Relaxed structures: Cs2TlVSe4

Hydrostatic pressure was applied to Cs2TlVSe4. The atoms and the lattice relaxed at each pressure.

Cs2TlVSe4 (I-42m), relaxed in mBEEF (VASP):
{"group": "I-42m", "cell": {"a": 8.759, "c": 7.866}, "sites": [["Cs", "4c", 0, 0.5, 0], ["Se", "8i", 0.1463, 0.1463, 0.6782], ["Tl", "2a", 0, 0, 0], ["V", "2b", 0, 0, 0.5]]}

Cs2TlVSe4 (I-42m), at 0.5 GPa, relaxed in r2SCAN (our DFT code):
{"group": "I-42m", "cell": {"a": 8.515, "c": 7.726}, "sites": [["Cs", "4c", 0, 0.5, 0], ["Se", "8i", 0.1506, 0.1506, 0.6802], ["Tl", "2a", 0, 0, 0], ["V", "2b", 0, 0, 0.5]]}

Cs2TlVSe4 (I-42m), at 0.5 GPa, relaxed in PBEsol (our DFT code):
{"group": "I-42m", "cell": {"a": 8.35, "c": 7.586}, "sites": [["Cs", "4c", 0, 0.5, 0], ["Se", "8i", 0.1524, 0.1524, 0.6843], ["Tl", "2a", 0, 0, 0], ["V", "2b", 0, 0, 0.5]]}

Cs2TlVSe4 (I-42m), at 0.5 GPa, relaxed in mBEEF (VASP):
{"group": "I-42m", "cell": {"a": 8.673, "c": 7.806}, "sites": [["Cs", "4c", 0, 0.5, 0], ["Se", "8i", 0.1474, 0.1474, 0.6796], ["Tl", "2a", 0, 0, 0], ["V", "2b", 0, 0, 0.5]]}

Cs2TlVSe4 (I-42m), at 1 GPa, relaxed in r2SCAN (our DFT code):
{"group": "I-42m", "cell": {"a": 8.438, "c": 7.674}, "sites": [["Cs", "4c", 0, 0.5, 0], ["Se", "8i", 0.1517, 0.1517, 0.6815], ["Tl", "2a", 0, 0, 0], ["V", "2b", 0, 0, 0.5]]}

Cs2TlVSe4 (I-42m), at 1 GPa, relaxed in PBEsol (our DFT code):
{"group": "I-42m", "cell": {"a": 8.276, "c": 7.539}, "sites": [["Cs", "4c", 0, 0.5, 0], ["Se", "8i", 0.1535, 0.1535, 0.6855], ["Tl", "2a", 0, 0, 0], ["V", "2b", 0, 0, 0.5]]}

Cs2TlVSe4 (I-42m), at 1 GPa, relaxed in mBEEF (VASP):
{"group": "I-42m", "cell": {"a": 8.6, "c": 7.748}, "sites": [["Cs", "4c", 0, 0.5, 0], ["Se", "8i", 0.1485, 0.1485, 0.6809], ["Tl", "2a", 0, 0, 0], ["V", "2b", 0, 0, 0.5]]}

Cs2TlVSe4 (I-42m), at 2 GPa, relaxed in r2SCAN (our DFT code):
{"group": "I-42m", "cell": {"a": 8.309, "c": 7.586}, "sites": [["Cs", "4c", 0, 0.5, 0], ["Se", "8i", 0.1536, 0.1536, 0.6838], ["Tl", "2a", 0, 0, 0], ["V", "2b", 0, 0, 0.5]]}

Cs2TlVSe4 (I-42m), at 2 GPa, relaxed in PBEsol (our DFT code):
{"group": "I-42m", "cell": {"a": 8.151, "c": 7.459}, "sites": [["Cs", "4c", 0, 0.5, 0], ["Se", "8i", 0.1555, 0.1555, 0.6876], ["Tl", "2a", 0, 0, 0], ["V", "2b", 0, 0, 0.5]]}

Cs2TlVSe4 (I-42m), at 2 GPa, relaxed in mBEEF (VASP):
{"group": "I-42m", "cell": {"a": 8.456, "c": 7.631}, "sites": [["Cs", "4c", 0, 0.5, 0], ["Se", "8i", 0.1506, 0.1506, 0.6836], ["Tl", "2a", 0, 0, 0], ["V", "2b", 0, 0, 0.5]]}
